Crystal record: V3AuCu (I4mm)

This crystal was derived from V3PdCu (I4mm) by replacing Pd by Au.

How was it computed?
Our DFT code relaxed the cell in r2SCAN, with our DFT code's soft PAW datasets, plane waves to 500 eV, Gaussian smearing of 0.1 eV. A copy was also relaxed with PBEsol (our DFT code).

Computing times, on virtual CPUs of a shared AMD EPYC server
Method | k-points | One run
r2SCAN (our DFT code) | 12×12×12 | 78 s on 1 CPU
PBEsol (our DFT code) | 12×12×12 | 52 s on 1 CPU
MS-B86bl (VASP) | 12×12×12 | not given
r2SCAN+SOC (our DFT code) | 12×12×12 | 1.9 min on 4 CPUs
HSE06 (our DFT code) | 10×10×10 | 51 s on 8 CPUs
One run is the wall time to compute the 5-atom cell from scratch, at fixed geometry with those k-points, plus any analysis of its bands, orbitals and charges, which differs between methods.

The plasma energy is the unscreened one, from the bands' slopes on the Fermi surface, which was sampled on a fine grid of its own, and not on the k-mesh. It is not the plasmon's energy, which is shifted by transitions between bands. Among metals that have been measured, Drude fits to optical data mostly come within 10% of such values for simple and noble metals. They are up to about 40% lower for transition metals and their compounds, and lower still for strongly correlated ones. The mean over directions is a root mean square. Spin-orbit coupling can matter with Au: in tests on metals with 5d elements, it lowered the plasma energy by 5% typically and 17% at most. The resistivity is only the part that phonons cause in a perfect, ordered crystal, by the Boltzmann equation with harmonic phonons and no thermal expansion. In tests, half of 74 compounds measured 1.1 to 2 times r2SCAN's value, or 1.2 to 2.1 times PBEsol's, in part from their defects. A quarter measured more, carbides often several times as much, and a few about a third less than was computed. Spin-orbit coupling is left out, and can matter with Au: in tests with Ta, W, Re, Ir and Pt, leaving it out put the resistivity 4 to 36% low. With a mean free path under about 3 nm a real metal's resistivity begins to saturate. That is left out, and may be why PBEsol puts titanium's and vanadium's about 25% high. Vanadium's is 60% high in r2SCAN, which makes its coupling too strong. The mean over directions is the inverse of the mean conductivity, and is near a polycrystal's value.

What does the calculation predict?
Property | Method and value
Formation energy (eV/atom) | r2SCAN gives −0.058, PBEsol gives −0.058
Volume per atom (Å³) | r2SCAN gives 13.66, PBEsol gives 13.40
Resistivity from phonons at 300 K (mean over directions), in μΩ cm | r2SCAN gives 51.9, PBEsol gives 43.9
Drude plasma energy (mean over directions), in eV | r2SCAN gives 3.55, PBEsol gives 3.72

It has no band gap in r2SCAN, and the states at the Fermi level are mainly V d. It has none in HSE06 either.

What is known of its stability?
At 0 K, r2SCAN finds no imaginary vibration in a supercell of 320 atoms.

Where are the atoms?
The crystal is tetragonal (I4mm). Its primitive cell in POSCAR format:
V3AuCu
1.0
0 -3.0691 0
-3.0691 0 0
1.5346 -1.5346 -7.2484
V Cu Au
3 1 1
Direct
0.998 0.002 0.0041
0.1861 0.8139 0.6278
0.5921 0.4079 0.8158
0.4034 0.5966 0.1932
0.7982 0.2018 0.4036